Computed properties of W4Ti3 (R3m)

W4Ti3 was derived from W4Mo3 (R3m; itself made from W by substitution) by replacing Mo by Ti.

The DFT code relaxed the cell in r2SCAN, with the DFT code's soft PAW datasets, plane waves to 500 eV, Gaussian smearing of 0.1 eV. A copy was also relaxed with the hybrid HSE06 and PBEsol.

Computing times, on virtual CPUs of a shared AMD EPYC server
Method | k-points | One run
r2SCAN | 11×11×11 | 2.2 min on 1 CPU
PBEsol | 11×11×11 | 70 s on 1 CPU
r2SCAN+D3(BJ)-ATM+SOC | 11×11×11 | 3.5 min on 2 CPUs
HSE06 | 9×9×9 | 57 s on 12 CPUs
One run is the wall time to compute the 7-atom cell from scratch, at fixed geometry with those k-points, plus any analysis of its bands, orbitals and charges, which differs between methods.

The resistivity is only the part that phonons cause in a perfect, ordered crystal, by the Boltzmann equation with harmonic phonons and no thermal expansion. In tests, half of 74 compounds measured 1.1 to 2 times r2SCAN's value, or 1.2 to 2.1 times PBEsol's, in part from their defects. A quarter measured more, carbides often several times as much, and a few about a third less than was computed. Spin-orbit coupling is left out, and can matter with W: in tests with Ta, W, Re, Ir and Pt, leaving it out put the resistivity 4 to 36% low. The mean over directions is the inverse of the mean conductivity, and is near a polycrystal's value. HSE06 tends to make a metal's bands too wide and its moments too large, so a GGA is often nearer to measurement.

The crystal is trigonal (R3m). Its primitive cell in POSCAR format:
W4Ti3
1.0
4.5058 0 0
-2.2529 -3.9021 0
0 2.6014 -6.3685
Ti W
3 4
Direct
0.2865 0.573 0.8595
0.8619 0.7237 0.5856
0.1387 0.2774 0.4161
0.0012 0.0025 0.0037
0.5678 0.1356 0.7034
0.4312 0.8625 0.2937
0.7127 0.4253 0.138

Formation energy (eV/atom): r2SCAN gives −0.019, HSE06 gives 0.018, PBEsol gives −0.041
Volume per atom (Å³): r2SCAN gives 16.00, HSE06 gives 15.97, PBEsol gives 15.66
Resistivity from phonons at 300 K (mean over directions), in μΩ cm: r2SCAN gives 32.51, PBEsol gives 29.65
Bulk modulus (GPa): PBEsol gives 218

It has no band gap in r2SCAN, and the states at the Fermi level are mainly Ti d and W d. It has none in HSE06 either.

At 0 K, r2SCAN finds no imaginary vibration in a supercell of 448 atoms.